CaMgPd2Si2 (P-3m1)

This crystal was modelled from CaMgPd2Ga2 (P-3m1) by replacing Ga by Si.

How was it computed?
Structure relaxed by r2SCAN in our DFT code. Relaxed separately: PBEsol (our DFT code).

Computing times, on virtual CPUs of a shared AMD EPYC server
Method | k-points | One run
r2SCAN (our DFT code) | 9×9×5 | 39 s on 1 CPU
PBEsol (our DFT code) | 9×9×5 | 22 s on 1 CPU
MS2 (GPAW) | 9×9×5 | not given
HSE06 (our DFT code) | 7×7×4 | 42 s on 2 CPUs
HISS (our DFT code) | 7×7×4 | 38 s on 2 CPUs
One run is the wall time to compute the 6-atom cell from scratch, at fixed geometry with those k-points, plus any analysis of its bands, orbitals and charges, which differs between methods.

The plasma energy is the unscreened one, from the bands' slopes on the Fermi surface, which was sampled on a fine grid of its own, and not on the k-mesh. It is not the plasmon's energy, which is shifted by transitions between bands. Among metals that have been measured, Drude fits to optical data mostly come within 10% of such values for simple and noble metals. They are up to about 40% lower for transition metals and their compounds, and lower still for strongly correlated ones. The mean over directions is a root mean square, and can be far from the value in any one direction: here the values in the basal plane and along c differ by a factor of up to 2.9. The resistivity is only the part that phonons cause in a perfect, ordered crystal, by the Boltzmann equation with harmonic phonons and no thermal expansion. In tests, half of 74 compounds measured 1.1 to 2 times r2SCAN's value, or 1.2 to 2.1 times PBEsol's, in part from their defects. A quarter measured more, carbides often several times as much, and a few about a third less than was computed. The mean over directions is the inverse of the mean conductivity, and is near a polycrystal's value.

What does the calculation predict?
Formation energy (eV/atom): r2SCAN gives −0.687, PBEsol gives −0.701
Volume per atom (Å³): r2SCAN gives 18.17, PBEsol gives 17.78
Resistivity from phonons at 300 K (mean over directions), in μΩ cm: r2SCAN gives 17.6, PBEsol gives 17.7
Drude plasma energy (mean over directions), in eV: r2SCAN gives 5.76, PBEsol gives 5.67

It has no band gap in r2SCAN. It has none in HSE06 or HISS either. GAM in the program VASP disagrees on the formation energy, giving −0.439 eV/atom. Local-orbital optB88-vdW in the program CP2K has no result, as it failed a test of convergence.

What is known of its stability?
At 0 K, r2SCAN finds no imaginary vibration in a supercell of 192 atoms.

Where are the atoms?
The crystal is trigonal, P-3m1 (No. 164), with a = 4.243 Å, c = 6.991 Å. Its sites are Mg 1b (0, 0, 1/2); Ca 1a (0, 0, 0); Si 2d (2/3, 1/3, 0.294); Pd 2d (1/3, 2/3, 0.323).